Computed properties of Li2TlRhO4 (P2/m)

This crystal was derived from Li2InRhO4 (P2/m) by replacing In by Tl.

r2SCAN: meta-GGA DFT, gave the structure
HSE06: hybrid DFT, relaxed for itself
PBEsol: plane-wave DFT, relaxed for itself
SevenNet-0: machine-learned potential, relaxed for itself

Computing times, on virtual CPUs of a shared Intel Xeon server
Method | k-points | One run
r2SCAN | 5×8×5 | 1.7 min on 1 CPU
PBEsol | 5×8×5 | 56 s on 1 CPU
r2SCAN+D3(BJ)-ATM | 5×8×5 | 1.7 min on 1 CPU
DD-r2SCANH | 3×5×3 | 1.7 min on 1 CPU
HSE06 | 3×5×3 | 86 s on 1 CPU
SevenNet-0 | n/a | under 1 s on 1 CPU
One run is the wall time to compute the 8-atom cell from scratch, at fixed geometry with those k-points, plus any analysis of its bands, orbitals and charges, which differs between methods. One run of DD-r2SCANH leaves out the run for its permittivity. Semilocal runs correct the energies, forces and stresses of HSE06 for a coarse k-mesh, and a single run's time leaves them out.

A machine-learned potential finds that this structure, once disturbed, distorts and gains at least 29 meV per atom. Spin-orbit coupling is left out of the properties listed below, though the crystal holds Tl. The HSE06 k-mesh is coarse, which can put its gap about 0.05 eV off.

The crystal is monoclinic (P2/m). Its primitive cell in extended XYZ format, in Å:
8
Lattice="5.2723 0 -0.1838 0 3.1307 0 -1.9924 0 5.2475" pbc="T T T"
Li 0 0 0
Li -0.996 1.565 2.624
O -0.063 0 3.693
O 3.343 0 1.37
O 0.86 1.565 1.389
O 2.42 1.565 3.674
Rh 1.64 0 2.532
Tl 2.636 1.565 -0.092

Li has 6 O at 2.11 to 2.48 Å; Tl has 6 O at 2.26 to 2.31 Å; Rh has 6 O at 2.06 to 2.09 Å.

Property | r2SCAN | HSE06 | PBEsol | SevenNet-0
Band gap (eV) | 1.08 | 2.33 | 0.66 | n/a
Formation energy (eV/atom) | −1.303 | −1.200 | −1.204 | −1.169
Volume per atom (Å³) | 10.68 | 10.56 | 10.71 | 11.00
Bulk modulus (GPa) | n/a | 107 | 94 | 100
Harmonic-mean electron mass (m_e) | 0.686 | 0.534 | 0.971 | n/a
Harmonic-mean hole mass (m_e) | 1.38 | 1.57 | 0.99 | n/a
Mean electronic permittivity | 6.15 | n/a | n/a | n/a
Shear modulus (GPa) | n/a | 37 | 35 | 28

In r2SCAN the gap is indirect; the valence edge is mainly Rh d and O p.

At 0 K, r2SCAN finds it unstable, with imaginary vibration at the zone centre (down to 168i cm⁻¹).